Li2ZnSnS2Se2 (C2)

This crystal was derived from Cu2HgSnS2Se2 (C2) by replacing Hg by Zn, then replacing Cu by Li.

How was it computed?
We optimised the atoms and lattice with plane-wave r2SCAN in our DFT code, keeping the symmetry. For comparison we relaxed it with the hybrid HSE06 (our DFT code) and PBEsol (our DFT code).

Computing times, on virtual CPUs of a shared AMD EPYC server
Method | k-points | One run
r2SCAN (our DFT code) | 5×5×5 | 90 s on 1 CPU
PBEsol (our DFT code) | 5×5×5 | 54 s on 1 CPU
TASK (GPAW) | 5×5×5 | not given
HSE06 (our DFT code) | 3×3×3 | 57 s on 1 CPU
ωB97X (VASP) | 3×3×3 | not given
One run is the wall time to compute the 8-atom cell from scratch, at fixed geometry with those k-points, plus any analysis of its bands, orbitals and charges, which differs between methods. Semilocal runs correct the energies, forces and stresses of HSE06 (our DFT code) and ωB97X (VASP) for a coarse k-mesh, and a single run's time leaves them out.

The formation energy's elemental references include the S8 molecule. The HSE06 k-mesh is coarse, which can put its gap about 0.05 eV off.

What does the calculation predict?
Property | Method and value
Band gap (eV) | r2SCAN gives 1.87, HSE06 gives 2.49, PBEsol gives 1.35
Formation energy (eV/atom) | r2SCAN gives −0.999, HSE06 gives −0.967, PBEsol gives −0.840
Volume per atom (Å³) | r2SCAN gives 22.73, HSE06 gives 22.84, PBEsol gives 22.30
Mean static permittivity | PBEsol gives 8.8
Bulk modulus (GPa) | PBEsol gives 41

In r2SCAN the gap is direct; the valence edge is mainly Se p and S p. ωB97X typically makes a semiconductor's gap 4.2 eV too wide. The hybrid ωB97X in the program VASP disagrees on the band gap, giving 6.96 eV.

What is known of its stability?
At 0 K, r2SCAN finds no imaginary vibration at the zone centre.

Where are the atoms?
data_Li2ZnSnS2Se2
_symmetry_space_group_name_H-M 'C2'
_symmetry_Int_Tables_number 5
_cell_length_a 13.009
_cell_length_b 5.566
_cell_length_c 5.553
_cell_angle_alpha 90
_cell_angle_beta 115.24
_cell_angle_gamma 90
loop_
_atom_site_label
_atom_site_fract_x
_atom_site_fract_y
_atom_site_fract_z
S1 0.3805 0.2431 0.1264
Li1 0.2501 0.9958 0.2236
Se1 0.1282 0.254 0.3715
Sn1 0 0.9911 0.5
Zn1 0 0.51 0